Relaxed structures: Pd4Cu3Ga

The Cu and Ga atoms of Pd4Cu3Ga were arranged in different patterns on the sites that they share. All patterns used one cell of 16 atoms with 8 of these sites, and the atoms and the lattice relaxed.

Pd4Cu3Ga (Fmmm), relaxed in PBEsol (VASP):
{"group": "Fmmm", "cell": {"a": 5.964, "b": 5.97, "c": 11.861}, "sites": [["Cu", "4a", 0, 0, 0], ["Cu", "8i", 0, 0, 0.248], ["Ga", "4b", 0, 0, 0.5], ["Pd", "16j", 0.25, 0.25, 0.1244]]}

Pd4Cu3Ga (Cmmm), Cmmm order with 33% unlike pairs, relaxed in PBEsol (VASP):
{"group": "Cmmm", "cell": {"a": 5.929, "b": 11.817, "c": 3.018}, "sites": [["Cu", "2a", 0, 0, 0], ["Cu", "4i", 0, 0.2463, 0], ["Ga", "2b", 0, 0.5, 0], ["Pd", "8q", 0.2462, 0.3756, 0.5]]}

Pd4Cu3Ga (Pmmm), relaxed in PBEsol (VASP):
{"group": "Pmmm", "cell": {"a": 3.01, "b": 5.916, "c": 5.936}, "sites": [["Cu", "1a", 0, 0, 0], ["Cu", "1c", 0, 0, 0.5], ["Cu", "1e", 0, 0.5, 0], ["Ga", "1g", 0, 0.5, 0.5], ["Pd", "4v", 0.5, 0.2514, 0.2514]]}
